Computed properties of Sc4Pd2Al (R-3m)

The starting structure is a calculated one from the Alexandria database (agm006016364).

Structure relaxed by r2SCAN in the program VASP. Also run on that structure: the hybrid HSE06 (VASP). Relaxed separately: PBEsol (GPAW) and the machine-learned potential PET-OMat-S.

Computing times, on virtual CPUs of a shared Intel Xeon server
Method | k-points | One run
r2SCAN (VASP) | 9×9×9 | not given
r2SCAN (GPAW) | 9×9×9 | 16 min on 8 CPUs
PBEsol (GPAW) | 9×9×9 | 3.3 min on 8 CPUs
r2SCAN+rVV10 (VASP) | 9×9×9 | not given
MS-B86bl (VASP) | 9×9×9 | not given
HSE06 (VASP) | 8×8×8 | not given
PET-OMat-S | n/a | under 1 s on 1 CPU
PBEsol+DMFT (w2dynamics) | 8×8×8 | not given
One run is the wall time to compute the 7-atom cell from scratch, at fixed geometry with those k-points, plus any analysis of its bands, orbitals and charges, which differs between methods. HSE06 (VASP) takes its exact exchange from every second k-point along each axis. DMFT's k-points and times are for primitive cells, which can have fewer atoms, and one run covers its bands and all the iterations of its loop.

HSE06 tends to make a metal's bands too wide and its moments too large, so a GGA is often nearer to measurement. The density of states is a broadened average over interpolated bands, and can be 20% or more from the value at the Fermi level itself.

Formation energy (eV/atom): r2SCAN gives −0.627, PBEsol gives −0.589, PET-OMat-S gives −0.584
Volume per atom (Å³): r2SCAN gives 20.06, PBEsol gives 19.50, PET-OMat-S gives 20.36
Bulk modulus (GPa): PET-OMat-S gives 80
Density of states at E_F (states/eV per atom): r2SCAN gives 0.73, HSE06 gives 0.57, PBEsol gives 0.85

It has no band gap in r2SCAN, and the states at the Fermi level are mainly Sc d. It has none in HSE06 either. Dynamical mean-field theory (PBEsol+DMFT in w2dynamics; U = 5.1 eV and J = 0.7 eV on Pd d) describes the paramagnet at 600 K. Such results depend on U and J. The paramagnet is a Fermi liquid. It has a mass enhancement of 1.0 and no large unscreened d moment.

At 0 K, PET-OMat-S finds no imaginary vibration in a supercell of 56 atoms.

The crystal is trigonal, R-3m (No. 166, hexagonal axes), with a = 4.672 Å, c = 22.280 Å. Its sites are Al 3a (0, 0, 0); Sc 6c (0, 0, 0.1309), 6c (0, 0, 0.3854); Pd 6c (0, 0, 0.2577).